Relaxed structures: In5BP6

Hydrostatic pressure was applied to In5BP6. The atoms and the lattice relaxed at each pressure.

In5BP6 (C2/m), at 5 GPa, relaxed in PBEsol (VASP):
{"group": "C2/m", "cell": {"a": 19.017, "b": 3.695, "c": 6.54, "beta": 109.48}, "sites": [["B", "2d", 0, 0.5, 0.5], ["In", "2a", 0, 0, 0], ["In", "4i", 0.1616, 0.5, 0.3538], ["In", "4i", 0.1666, 0, 0.8271], ["P", "4i", 0.0641, 0.5, 0.803], ["P", "4i", 0.0698, 0, 0.4119], ["P", "4i", 0.2388, 0, 0.2394]]}

In5BP6 (C2/m), at 10 GPa, relaxed in PBEsol (VASP):
{"group": "C2/m", "cell": {"a": 18.768, "b": 3.64, "c": 6.423, "beta": 109.73}, "sites": [["B", "2d", 0, 0.5, 0.5], ["In", "2a", 0, 0, 0], ["In", "4i", 0.1587, 0.5, 0.3465], ["In", "4i", 0.1681, 0, 0.828], ["P", "4i", 0.0656, 0.5, 0.81], ["P", "4i", 0.0683, 0, 0.4178], ["P", "4i", 0.2389, 0, 0.2439]]}

In5BP6 (C2/m), at 15 GPa, relaxed in PBEsol (VASP):
{"group": "C2/m", "cell": {"a": 18.555, "b": 3.594, "c": 6.324, "beta": 109.86}, "sites": [["B", "2d", 0, 0.5, 0.5], ["In", "2a", 0, 0, 0], ["In", "4i", 0.156, 0.5, 0.9727], ["In", "4i", 0.1696, 0, 0.5104], ["P", "4i", 0.0669, 0.5, 0.3178], ["P", "4i", 0.0672, 0, 0.7119], ["P", "4i", 0.2391, 0, 0.2297]]}

In5BP6 (C2/m), at 20 GPa, relaxed in PBEsol (VASP):
{"group": "C2/m", "cell": {"a": 18.336, "b": 3.554, "c": 6.24, "beta": 109.58}, "sites": [["B", "2d", 0, 0.5, 0.5], ["In", "2a", 0, 0, 0], ["In", "4i", 0.1537, 0.5, 0.9737], ["In", "4i", 0.1708, 0, 0.5122], ["P", "4i", 0.0664, 0, 0.7064], ["P", "4i", 0.0681, 0.5, 0.3151], ["P", "4i", 0.2393, 0, 0.2256]]}
